Relaxed structures: CrRh3

Films of CrRh3 with (0001) faces were cut to different thicknesses. Each has the bulk's composition, and bare surfaces. The in-plane lattice was held at the bulk's, and all atoms relaxed.

CrRh3 (P63/mmc), spin-polarized, relaxed in r2SCAN (VASP):
{"group": "P6_3/mmc", "cell": {"a": 5.412, "c": 4.297}, "sites": [["Cr", "2d", "1/3", "2/3", 0.75], ["Rh", "6h", 0.1675, 0.335, 0.25]]}

The (0001) surface of CrRh3 (P63/mmc), 4.2 Å film, spin-polarized, relaxed in r2SCAN (VASP) (doubtful):
8
Lattice="5.4117 0 0 -2.7059 4.6867 0 0 0 15.107" pbc="T T F"
Rh 0 1.575 6.502
Cr 2.706 1.562 6.519
Rh -1.342 3.899 6.502
Rh 1.342 3.899 6.502
Rh 1.364 0.787 8.605
Rh 4.048 0.787 8.605
Cr 0 3.124 8.588
Rh 2.706 3.112 8.605

The (0001) surface of CrRh3 (P63/mmc), 4.2 Å film, spin-polarized, relaxed in PBEsol (VASP):
8
Lattice="5.3264 0 0 -2.6632 4.6128 0 0 0 15.107" pbc="T T F"
Rh 0 1.565 6.515
Rh -1.308 3.83 6.515
Rh 1.308 3.83 6.515
Cr 2.663 1.538 6.631
Cr 0 3.075 8.476
Rh 1.356 0.783 8.592
Rh 3.971 0.783 8.592
Rh 2.663 3.048 8.592

The (0001) surface of CrRh3 (P63/mmc), 6.3 Å film, spin-polarized, relaxed in r2SCAN (VASP) (doubtful):
12
Lattice="5.4117 0 0 -2.7059 4.6867 0 0 0 17.214" pbc="T T F"
Rh 0 1.569 6.465
Cr 2.706 1.562 6.475
Rh -1.347 3.902 6.465
Rh 1.347 3.902 6.465
Rh 1.359 0.785 8.607
Rh 4.053 0.785 8.607
Cr 0 3.124 8.607
Rh 2.706 3.117 8.607
Rh 0 1.569 10.749
Cr 2.706 1.562 10.739
Rh -1.347 3.902 10.749
Rh 1.347 3.902 10.749

The (0001) surface of CrRh3 (P63/mmc), 6.3 Å film, spin-polarized, relaxed in PBEsol (VASP):
12
Lattice="5.3264 0 0 -2.6632 4.6128 0 0 0 17.214" pbc="T T F"
Rh 0 1.586 6.525
Rh -1.289 3.82 6.525
Rh 1.289 3.82 6.525
Cr 2.663 1.538 6.636
Rh 1.325 0.765 8.607
Rh 4.002 0.765 8.607
Cr 0 3.075 8.607
Rh 2.663 3.083 8.607
Cr 2.663 1.538 10.578
Rh 0 1.586 10.689
Rh -1.289 3.82 10.689
Rh 1.289 3.82 10.689

The (0001) surface of CrRh3 (P63/mmc), 8.4 Å film, spin-polarized, relaxed in r2SCAN (VASP) (doubtful):
16
Lattice="5.4117 0 0 -2.7059 4.6867 0 0 0 19.321" pbc="T T F"
Rh 0 1.578 6.459
Cr 2.706 1.562 6.463
Rh -1.339 3.898 6.459
Rh 1.339 3.898 6.459
Rh 1.357 0.783 8.588
Rh 4.055 0.783 8.588
Cr 0 3.124 8.564
Rh 2.706 3.12 8.588
Rh 0 1.566 10.733
Rh -1.349 3.903 10.733
Rh 1.349 3.903 10.733
Cr 2.706 1.562 10.757
Rh 1.367 0.789 12.862
Rh 4.045 0.789 12.862
Cr 0 3.124 12.858
Rh 2.706 3.109 12.862

The (0001) surface of CrRh3 (P63/mmc), 8.4 Å film, spin-polarized, relaxed in PBEsol (VASP):
16
Lattice="5.3264 0 0 -2.6632 4.6128 0 0 0 19.321" pbc="T T F"
Rh 0 1.578 6.518
Rh -1.296 3.824 6.518
Rh 1.296 3.824 6.518
Cr 2.663 1.538 6.642
Rh 1.337 0.772 8.601
Rh 3.99 0.772 8.601
Cr 0 3.075 8.557
Rh 2.663 3.069 8.601
Rh 0 1.543 10.72
Rh -1.327 3.841 10.72
Rh 1.327 3.841 10.72
Cr 2.663 1.538 10.764
Cr 0 3.075 12.679
Rh 1.367 0.789 12.803
Rh 3.96 0.789 12.803
Rh 2.663 3.035 12.803
